Computed properties of Sc3TiCo16Au4 (P-43m)

Sc3TiCo16Au4 was derived from TiCo4Au (F-43m) by replacing 75% of the Ti by Sc in an ordered pattern.

How was it computed?
The geometry is from r2SCAN (VASP, 450 eV cutoff) under symmetry constraints. Values from PBEsol (GPAW) and the machine-learned potential SevenNet-0 follow a separate relaxation.

Computing times, on virtual CPUs of a shared Intel Xeon server
Method | k-points | One run
r2SCAN (VASP) | 5×5×5 | not given
r2SCAN (GPAW) | 5×5×5 | 44 min on 8 CPUs
PBEsol (GPAW) | 5×5×5 | 5.5 min on 8 CPUs
SevenNet-0 | n/a | under 1 s on 1 CPU
PBEsol+DMFT (w2dynamics) | 6×6×6 | not given
One run is the wall time to compute the 24-atom cell from scratch, at fixed geometry with those k-points, plus any analysis of its bands, orbitals and charges, which differs between methods. DMFT's k-points and times are for primitive cells, which can have fewer atoms, and one run covers its bands and all the iterations of its loop.

r2SCAN tends to overstate a metal's moments. The density of states is a broadened average over interpolated bands, and can be 20% or more from the value at the Fermi level itself. The spins were started parallel, and another order may lie lower.

Where are the atoms?
data_Sc3TiCo16Au4
_symmetry_space_group_name_H-M 'P-43m'
_symmetry_Int_Tables_number 215
_cell_length_a 6.811
_cell_length_b 6.811
_cell_length_c 6.811
_cell_angle_alpha 90
_cell_angle_beta 90
_cell_angle_gamma 90
loop_
_atom_site_label
_atom_site_fract_x
_atom_site_fract_y
_atom_site_fract_z
Sc1 0 0 0.5
Ti1 0.5 0.5 0.5
Co1 0.1308 0.3768 0.6232
Co2 0.125 0.125 0.875
Au1 0.2506 0.2506 0.2506

What is known of its stability?
At 0 K, SevenNet-0 finds no imaginary vibration at the zone centre. Its r2SCAN energy of mixing from TiCo4Au and ScCo4Au in the F-43m structure is −5 meV/atom.

What does the calculation predict?
Formation energy (eV/atom): PBEsol gives −0.200, SevenNet-0 gives −0.186
Spin moment per atom (μB): PBEsol gives 0.88
Volume per atom (Å³): PBEsol gives 12.76, SevenNet-0 gives 13.37
Bulk modulus (GPa): SevenNet-0 gives 167
Density of states within 0.4 eV of E_F (states/eV per atom): PBEsol gives 1.23

Dynamical mean-field theory (PBEsol+DMFT in w2dynamics; U = 7.3 eV and J = 0.88 eV on Co d; U = 3.7 eV and J = 0.57 eV on Ti d) describes the paramagnet at 600 K. Such results depend on U and J. The paramagnet is a Fermi liquid. It has a mass enhancement of 2.4 and unscreened d moments of up to 0.8 μB.